Relaxed structures: Cd3Hg3S5Te

In Cd3Hg3S5Te, one Hg atom in 9 (next to 4 S) was replaced by Li or In. All runs used one cell of 36 atoms, in which the atoms and the lattice relaxed.

Cd3Hg3S5Te (Cm), relaxed in r2SCAN:
{"group": "Cm", "cell": {"a": 7.357, "b": 12.755, "c": 6.945, "beta": 90.04}, "sites": [["Cd", "2a", 0.0016, 0, 0.4639], ["Cd", "4b", 0.3202, 0.32, 0.0102], ["Hg", "2a", 0.3523, 0, 0.0071], ["Hg", "4b", 0.0016, 0.3333, 0.5069], ["S", "2a", 0.3412, 0, 0.3785], ["S", "4b", 0.0008, 0.3325, 0.8775], ["S", "4b", 0.3318, 0.3302, 0.3762], ["Te", "2a", 0.4959, 0.5, 0.871]]}

Cd3Hg3S5Te (Cm), relaxed in HSE06:
{"group": "Cm", "cell": {"a": 7.363, "b": 12.758, "c": 6.94, "beta": 90.01}, "sites": [["Cd", "2a", 0.0013, 0, 0.4651], ["Cd", "4b", 0.3205, 0.3201, 0.0098], ["Hg", "2a", 0.3532, 0, 0.0069], ["Hg", "4b", 0.0011, 0.3333, 0.506], ["S", "2a", 0.3412, 0, 0.3782], ["S", "4b", 0.0008, 0.3328, 0.877], ["S", "4b", 0.3311, 0.33, 0.377], ["Te", "2a", 0.4972, 0.5, 0.8723]]}

Li substituting for Hg (next to 4 S) in Cd3Hg3S5Te (Cm), 1 in 9, relaxed in r2SCAN:
36
Lattice="-3.6673 -6.3183 -6.9312 -3.6711 6.3213 -6.9319 7.3371 -0.0018 -6.9309" pbc="T T T"
Cd 0.029 0.01 -17.584
Te -0.002 0.013 -14.748
Cd 2.368 -4.01 -13.79
Cd -1.317 -2.268 -13.753
Hg 2.652 -0.086 -13.828
Cd -1.336 2.284 -13.776
Cd 2.343 4.036 -13.773
Hg -4.75 0.013 -13.717
S 2.409 -4.175 -11.25
S 2.497 0.02 -11.25
S -1.329 -2.112 -11.242
S -4.831 -0.087 -11.199
S -1.259 2.152 -11.244
S 2.427 4.167 -11.241
Cd -0.005 -0.027 -10.68
Hg -0.051 -4.107 -10.385
Li -3.653 -2.112 -10.362
Hg 3.673 -2.098 -10.377
Hg -3.717 2.021 -10.367
Hg 3.797 2.106 -10.393
Hg 0.006 4.216 -10.336
S -3.645 -2.143 -7.878
S 0.005 -4.211 -7.791
S 3.678 -2.112 -7.788
Te -0.018 -0.008 -7.836
S -3.658 2.111 -7.779
S 3.685 2.129 -7.795
S 0.007 4.21 -7.779
Cd -1.366 -2.288 -6.859
Hg 2.592 0.02 -6.863
Cd -1.321 2.271 -6.819
S -1.234 -2.155 -4.32
S 2.499 0.009 -4.303
S -1.17 2.209 -4.308
Cd -0.013 0.028 -3.738
Te -0.012 -0.005 -0.898

Li substituting for Hg (next to 4 S) in Cd3Hg3S5Te (Cm), 1 in 9, relaxed in PBEsol:
36
Lattice="-3.6312 -6.2601 -6.8647 -3.6348 6.2638 -6.8662 7.2645 -0.0012 -6.8647" pbc="T T T"
Cd 0.031 0.013 -17.419
Te -0.005 0.011 -14.611
Cd 2.347 -3.975 -13.657
Hg 2.624 -0.078 -13.694
Cd -1.3 -2.248 -13.62
Hg -4.698 0.01 -13.591
Cd -1.32 2.259 -13.645
Cd 2.324 4.004 -13.644
S 2.385 -4.136 -11.14
S -1.316 -2.099 -11.131
S -4.78 -0.079 -11.094
S 2.473 0.018 -11.144
S -1.244 2.131 -11.135
S 2.402 4.131 -11.134
Cd -0.005 -0.03 -10.578
Hg -0.045 -4.079 -10.283
Li -3.619 -2.089 -10.263
Hg 3.637 -2.08 -10.273
Hg -3.675 2.016 -10.271
Hg 3.744 2.088 -10.292
Hg 0.005 4.178 -10.239
S -3.611 -2.121 -7.804
Te -0.021 -0.008 -7.764
S 0.003 -4.172 -7.717
S 3.641 -2.092 -7.715
S -3.623 2.09 -7.709
S 3.649 2.107 -7.724
S 0.007 4.171 -7.706
Cd -1.351 -2.263 -6.792
Hg 2.569 0.018 -6.795
Cd -1.308 2.247 -6.753
S -1.223 -2.133 -4.276
S 2.472 0.008 -4.261
S -1.165 2.193 -4.265
Cd -0.018 0.032 -3.702
Te -0.012 -0.003 -0.892

Li substituting for Hg (next to 4 S) in Cd3Hg3S5Te (Cm), 1 in 9, relaxed in HSE06:
36
Lattice="-3.6646 -6.329 -6.9342 -3.6677 6.3321 -6.9354 7.33 -0.0012 -6.9337" pbc="T T T"
Cd 0.035 0.008 -17.588
Te -0.003 0.008 -14.751
Cd 2.363 -4.017 -13.793
Cd -1.319 -2.275 -13.754
Hg 2.645 -0.073 -13.833
Cd -1.333 2.285 -13.785
Cd 2.344 4.046 -13.782
Hg -4.739 0.012 -13.731
S 2.498 0.015 -11.256
S 2.41 -4.182 -11.249
S -1.316 -2.128 -11.242
S -4.819 -0.069 -11.216
S -1.252 2.156 -11.248
S 2.424 4.175 -11.246
Cd -0.008 -0.032 -10.675
Hg -0.048 -4.13 -10.394
Li -3.654 -2.113 -10.363
Hg 3.668 -2.104 -10.389
Hg -3.706 2.036 -10.382
Hg 3.775 2.11 -10.401
Hg 0.004 4.224 -10.348
S -3.649 -2.136 -7.865
S 0 -4.218 -7.797
S 3.672 -2.113 -7.796
Te -0.017 -0.004 -7.833
S -3.659 2.111 -7.79
S 3.676 2.126 -7.8
S 0.002 4.221 -7.789
Cd -1.363 -2.288 -6.859
Hg 2.594 0.015 -6.872
Cd -1.322 2.278 -6.818
S -1.233 -2.157 -4.316
S 2.499 0.006 -4.312
S -1.185 2.208 -4.307
Cd -0.015 0.034 -3.733
Te -0.007 -0.002 -0.893

In substituting for Hg (next to 4 S) in Cd3Hg3S5Te (Cm), 1 in 9, relaxed in r2SCAN:
36
Lattice="-3.6911 -6.4056 -6.9508 -3.6861 6.4028 -6.9509 7.3846 0.0029 -6.9548" pbc="T T T"
Cd 0.018 -0.003 -17.65
Te -0.052 -0.018 -14.814
Cd 2.381 -4.102 -13.863
Hg -4.756 -0.017 -13.883
Hg 2.554 0.065 -13.851
Cd -1.335 -2.314 -13.81
Cd -1.319 2.301 -13.829
Cd 2.377 4.095 -13.835
S 2.479 -4.232 -11.319
S 2.509 -0.025 -11.282
S -1.218 2.158 -11.29
S 2.455 4.252 -11.296
S -1.296 -2.182 -11.234
S -4.823 -0.042 -11.238
Cd 0.015 0.005 -10.662
Hg 0.08 -4.356 -10.369
In -3.684 -2.135 -10.418
Hg 3.708 -2.146 -10.371
Hg 3.58 2.129 -10.356
Hg -3.643 2.216 -10.391
Hg 0.013 4.264 -10.414
S -3.691 -2.125 -7.889
S 0.004 -4.256 -7.784
S 3.706 -2.156 -7.793
Te -0.01 0.015 -7.833
S -3.664 2.146 -7.797
S 3.701 2.15 -7.774
S 0.016 4.244 -7.804
Cd -1.321 -2.285 -6.908
Hg 2.635 -0.015 -6.891
Cd -1.316 2.309 -6.862
S -1.251 -2.15 -4.363
S 2.504 -0.008 -4.313
S -1.228 2.229 -4.285
Cd 0.013 -0.002 -3.729
Te -0.018 -0.006 -0.896

In substituting for Hg (next to 4 S) in Cd3Hg3S5Te (Cm), 1 in 9, relaxed in PBEsol:
36
Lattice="-3.6571 -6.3453 -6.878 -3.6538 6.3423 -6.8769 7.3216 0.0013 -6.8832" pbc="T T T"
Cd 0.008 -0.002 -17.457
Te -0.036 -0.014 -14.649
Cd 2.354 -4.07 -13.71
Cd -1.317 -2.289 -13.677
Hg -4.71 -0.018 -13.721
Hg 2.565 0.045 -13.707
Cd -1.305 2.277 -13.684
Cd 2.356 4.062 -13.688
S 2.452 -4.188 -11.187
S 2.49 -0.021 -11.159
S -1.218 2.145 -11.162
S 2.436 4.2 -11.166
S -1.252 -2.162 -11.127
S -4.801 -0.015 -11.125
Cd 0.019 0.012 -10.559
Hg 0.061 -4.281 -10.274
In -3.651 -2.115 -10.311
Hg 3.678 -2.121 -10.274
Hg 3.6 2.104 -10.268
Hg -3.626 2.172 -10.283
Hg 0.018 4.225 -10.307
S -3.657 -2.11 -7.773
Te -0.014 0.008 -7.755
S 0.007 -4.224 -7.711
S 3.671 -2.132 -7.718
S -3.637 2.129 -7.715
S 3.666 2.125 -7.706
S 0.015 4.208 -7.728
Cd -1.303 -2.275 -6.829
Hg 2.606 -0.011 -6.817
Cd -1.304 2.284 -6.801
S -1.245 -2.136 -4.307
S 2.486 -0.004 -4.263
S -1.231 2.176 -4.251
Cd 0.014 -0.013 -3.69
Te -0.017 -0.003 -0.884

In substituting for Hg (next to 4 S) in Cd3Hg3S5Te (Cm), 1 in 9, relaxed in HSE06:
36
Lattice="-3.6928 -6.4001 -6.9612 -3.6906 6.3981 -6.9605 7.3863 0.0009 -6.9624" pbc="T T T"
Cd 0.004 -0.005 -17.651
Te -0.033 -0.015 -14.818
Cd 2.366 -4.104 -13.871
Hg -4.766 -0.018 -13.893
Hg 2.578 0.046 -13.866
Cd -1.323 2.296 -13.853
Cd 2.369 4.099 -13.855
Cd -1.338 -2.306 -13.843
S 2.466 -4.22 -11.324
S -1.298 -2.184 -11.263
S -4.831 -0.042 -11.265
S 2.515 -0.015 -11.299
S -1.234 2.169 -11.307
S 2.451 4.231 -11.308
Cd 0.012 0.013 -10.669
Hg 0.063 -4.335 -10.382
In -3.685 -2.132 -10.426
Hg 3.711 -2.136 -10.39
Hg 3.624 2.128 -10.375
Hg -3.649 2.194 -10.392
Hg 0.015 4.264 -10.423
S -3.694 -2.128 -7.889
S 0.002 -4.264 -7.805
S 3.7 -2.147 -7.813
Te -0.018 0.008 -7.839
S -3.675 2.143 -7.808
S 3.693 2.143 -7.797
S 0.01 4.25 -7.824
Cd -1.321 -2.297 -6.911
Hg 2.62 -0.011 -6.908
Cd -1.319 2.309 -6.886
S -1.255 -2.166 -4.363
S 2.514 -0.005 -4.332
S -1.228 2.227 -4.304
Cd 0.018 -0.012 -3.72
Te -0.015 0 -0.889
